Relaxed structures: BaGa4Al3

The amount of Zn in BaGa4Al3 was varied, by putting it in place of one Al atom (8-fold site) in cells of 64, 32 and 16 atoms. In each cell the atoms and the lattice relaxed.

BaGa4Al3 (P4/mmm), relaxed in PBEsol+D3(BJ) (GPAW):
{"group": "P4/mmm", "cell": {"a": 4.64, "c": 7.654}, "sites": [["Al", "1b", 0, 0, 0.5], ["Al", "2h", 0.5, 0.5, 0.1697], ["Ba", "1a", 0, 0, 0], ["Ga", "4i", 0, 0.5, 0.3293]]}

BaGa4Al3 (P4/mmm), relaxed in MS-PBEl (VASP):
{"group": "P4/mmm", "cell": {"a": 4.727, "c": 7.799}, "sites": [["Al", "1b", 0, 0, 0.5], ["Al", "2h", 0.5, 0.5, 0.1719], ["Ba", "1a", 0, 0, 0], ["Ga", "4i", 0, 0.5, 0.3328]]}

BaGa4Al3 (P4/mmm), relaxed in LDA (SIESTA):
{"group": "P4/mmm", "cell": {"a": 4.647, "c": 7.637}, "sites": [["Al", "1b", 0, 0, 0.5], ["Al", "2h", 0.5, 0.5, 0.1714], ["Ba", "1a", 0, 0, 0], ["Ga", "4i", 0, 0.5, 0.3298]]}

Zn substituting for Al (8-fold site) in BaGa4Al3 (P4/mmm), 4.17% Zn, relaxed in r2SCAN (our DFT code):
{"group": "I4/mmm", "cell": {"a": 13.292, "c": 15.567}, "sites": [["Al", "2b", 0, 0, 0.5], ["Al", "4c", 0, 0.5, 0], ["Al", "8h", 0.2474, 0.2474, 0], ["Al", "16n", 0, 0.2495, 0.1646], ["Al", "16n", 0, 0.2503, 0.3364], ["Ba", "4d", 0, 0.5, 0.25], ["Ba", "4e", 0, 0, 0.2524], ["Ba", "8f", 0.25, 0.25, 0.25], ["Ga", "16m", 0.1217, 0.1217, 0.084], ["Ga", "16m", 0.1262, 0.1262, 0.4163], ["Ga", "32o", 0.1247, 0.3744, 0.0842], ["Zn", "2a", 0, 0, 0]]}

Zn substituting for Al (8-fold site) in BaGa4Al3 (P4/mmm), 4.17% Zn, relaxed in PBEsol (our DFT code):
{"group": "I4/mmm", "cell": {"a": 13.199, "c": 15.446}, "sites": [["Al", "2b", 0, 0, 0.5], ["Al", "4c", 0, 0.5, 0], ["Al", "8h", 0.247, 0.247, 0], ["Al", "16n", 0, 0.2495, 0.1654], ["Al", "16n", 0, 0.2502, 0.3359], ["Ba", "4d", 0, 0.5, 0.25], ["Ba", "4e", 0, 0, 0.2528], ["Ba", "8f", 0.25, 0.25, 0.25], ["Ga", "16m", 0.1212, 0.1212, 0.0848], ["Ga", "16m", 0.1264, 0.1264, 0.4157], ["Ga", "32o", 0.1247, 0.3744, 0.085], ["Zn", "2a", 0, 0, 0]]}

Zn substituting for Al (8-fold site) in BaGa4Al3 (P4/mmm), 4.17% Zn, relaxed in r2SCAN+SOC (our DFT code):
{"group": "I4/mmm", "cell": {"a": 13.291, "c": 15.563}, "sites": [["Al", "2b", 0, 0, 0.5], ["Al", "4c", 0, 0.5, 0], ["Al", "8h", 0.2474, 0.2474, 0], ["Al", "16n", 0, 0.2495, 0.1646], ["Al", "16n", 0, 0.2503, 0.3364], ["Ba", "4d", 0, 0.5, 0.25], ["Ba", "4e", 0, 0, 0.2524], ["Ba", "8f", 0.25, 0.25, 0.25], ["Ga", "16m", 0.1217, 0.1217, 0.084], ["Ga", "16m", 0.1262, 0.1262, 0.4163], ["Ga", "32o", 0.1247, 0.3744, 0.0842], ["Zn", "2a", 0, 0, 0]]}

Zn substituting for Al (8-fold site) in BaGa4Al3 (P4/mmm), 4.17% Zn, relaxed in HSE06 (our DFT code):
{"group": "I4/mmm", "cell": {"a": 13.323, "c": 15.625}, "sites": [["Al", "2b", 0, 0, 0.5], ["Al", "4c", 0, 0.5, 0], ["Al", "8h", 0.2478, 0.2478, 0], ["Al", "16n", 0, 0.2494, 0.1656], ["Al", "16n", 0, 0.2503, 0.3355], ["Ba", "4d", 0, 0.5, 0.25], ["Ba", "4e", 0, 0, 0.2522], ["Ba", "8f", 0.25, 0.25, 0.25], ["Ga", "16m", 0.1224, 0.1224, 0.0844], ["Ga", "16m", 0.126, 0.126, 0.4159], ["Ga", "32o", 0.1247, 0.3744, 0.0846], ["Zn", "2a", 0, 0, 0]]}

Zn substituting for Al (8-fold site) in BaGa4Al3 (P4/mmm), 8.33% Zn, relaxed in r2SCAN (our DFT code):
{"group": "I4/mmm", "cell": {"a": 9.365, "c": 15.617}, "sites": [["Al", "2b", 0, 0, 0.5], ["Al", "4c", 0, 0.5, 0], ["Al", "16m", 0.2495, 0.2495, 0.1643], ["Ba", "4d", 0, 0.5, 0.25], ["Ba", "4e", 0, 0, 0.2514], ["Ga", "16n", 0, 0.2459, 0.0838], ["Ga", "16n", 0, 0.2508, 0.4154], ["Zn", "2a", 0, 0, 0]]}

Zn substituting for Al (8-fold site) in BaGa4Al3 (P4/mmm), 8.33% Zn, relaxed in PBEsol (our DFT code):
{"group": "I4/mmm", "cell": {"a": 9.3, "c": 15.487}, "sites": [["Al", "2b", 0, 0, 0.5], ["Al", "4c", 0, 0.5, 0], ["Al", "16m", 0.2495, 0.2495, 0.1649], ["Ba", "4d", 0, 0.5, 0.25], ["Ba", "4e", 0, 0, 0.2515], ["Ga", "16n", 0, 0.2453, 0.0843], ["Ga", "16n", 0, 0.2507, 0.4147], ["Zn", "2a", 0, 0, 0]]}

Zn substituting for Al (8-fold site) in BaGa4Al3 (P4/mmm), 8.33% Zn, relaxed in r2SCAN+SOC (our DFT code):
{"group": "I4/mmm", "cell": {"a": 9.364, "c": 15.613}, "sites": [["Al", "2b", 0, 0, 0.5], ["Al", "4c", 0, 0.5, 0], ["Al", "16m", 0.2495, 0.2495, 0.1643], ["Ba", "4d", 0, 0.5, 0.25], ["Ba", "4e", 0, 0, 0.2514], ["Ga", "16n", 0, 0.2459, 0.0838], ["Ga", "16n", 0, 0.2508, 0.4154], ["Zn", "2a", 0, 0, 0]]}

Zn substituting for Al (8-fold site) in BaGa4Al3 (P4/mmm), 8.33% Zn, relaxed in HSE06 (our DFT code):
{"group": "I4/mmm", "cell": {"a": 9.388, "c": 15.676}, "sites": [["Al", "2b", 0, 0, 0.5], ["Al", "4c", 0, 0.5, 0], ["Al", "16m", 0.2495, 0.2495, 0.1653], ["Ba", "4d", 0, 0.5, 0.25], ["Ba", "4e", 0, 0, 0.2513], ["Ga", "16n", 0, 0.2468, 0.0842], ["Ga", "16n", 0, 0.2507, 0.415], ["Zn", "2a", 0, 0, 0]]}

Zn substituting for Al (8-fold site) in BaGa4Al3 (P4/mmm), 16.7% Zn, relaxed in r2SCAN (our DFT code):
{"group": "I4/mmm", "cell": {"a": 6.595, "c": 15.653}, "sites": [["Al", "2b", 0, 0, 0.5], ["Al", "8g", 0, 0.5, 0.1647], ["Ba", "4e", 0, 0, 0.2519], ["Ga", "16m", 0.2458, 0.2458, 0.0838], ["Zn", "2a", 0, 0, 0]]}

Zn substituting for Al (8-fold site) in BaGa4Al3 (P4/mmm), 16.7% Zn, relaxed in PBEsol (our DFT code):
{"group": "I4/mmm", "cell": {"a": 6.543, "c": 15.542}, "sites": [["Al", "2b", 0, 0, 0.5], ["Al", "8g", 0, 0.5, 0.1653], ["Ba", "4e", 0, 0, 0.2521], ["Ga", "16m", 0.2452, 0.2452, 0.0844], ["Zn", "2a", 0, 0, 0]]}

Zn substituting for Al (8-fold site) in BaGa4Al3 (P4/mmm), 16.7% Zn, relaxed in PBEsol+D3(BJ) (GPAW):
{"group": "I4/mmm", "cell": {"a": 6.474, "c": 15.453}, "sites": [["Al", "2b", 0, 0, 0.5], ["Al", "8g", 0, 0.5, 0.1662], ["Ba", "4e", 0, 0, 0.2524], ["Ga", "16m", 0.2448, 0.2448, 0.0847], ["Zn", "2a", 0, 0, 0]]}

Zn substituting for Al (8-fold site) in BaGa4Al3 (P4/mmm), 16.7% Zn, relaxed in r2SCAN+SOC (our DFT code):
{"group": "I4/mmm", "cell": {"a": 6.594, "c": 15.651}, "sites": [["Al", "2b", 0, 0, 0.5], ["Al", "8g", 0, 0.5, 0.1647], ["Ba", "4e", 0, 0, 0.2519], ["Ga", "16m", 0.2458, 0.2458, 0.0838], ["Zn", "2a", 0, 0, 0]]}

Zn substituting for Al (8-fold site) in BaGa4Al3 (P4/mmm), 16.7% Zn, relaxed in MS-PBEl (VASP):
{"group": "I4/mmm", "cell": {"a": 6.616, "c": 15.684}, "sites": [["Al", "2b", 0, 0, 0.5], ["Al", "8g", 0, 0.5, 0.1651], ["Ba", "4e", 0, 0, 0.252], ["Ga", "16m", 0.2452, 0.2452, 0.084], ["Zn", "2a", 0, 0, 0]]}

Zn substituting for Al (8-fold site) in BaGa4Al3 (P4/mmm), 16.7% Zn, relaxed in HSE06 (our DFT code):
{"group": "I4/mmm", "cell": {"a": 6.611, "c": 15.728}, "sites": [["Al", "2b", 0, 0, 0.5], ["Al", "8g", 0, 0.5, 0.1657], ["Ba", "4e", 0, 0, 0.2517], ["Ga", "16m", 0.2467, 0.2467, 0.0843], ["Zn", "2a", 0, 0, 0]]}

Zn substituting for Al (8-fold site) in BaGa4Al3 (P4/mmm), 16.7% Zn, relaxed in LDA (SIESTA):
{"group": "I4/mmm", "cell": {"a": 6.49, "c": 15.386}, "sites": [["Al", "2b", 0, 0, 0.5], ["Al", "8g", 0, 0.5, 0.1653], ["Ba", "4e", 0, 0, 0.2517], ["Ga", "16m", 0.2451, 0.2451, 0.0845], ["Zn", "2a", 0, 0, 0]]}
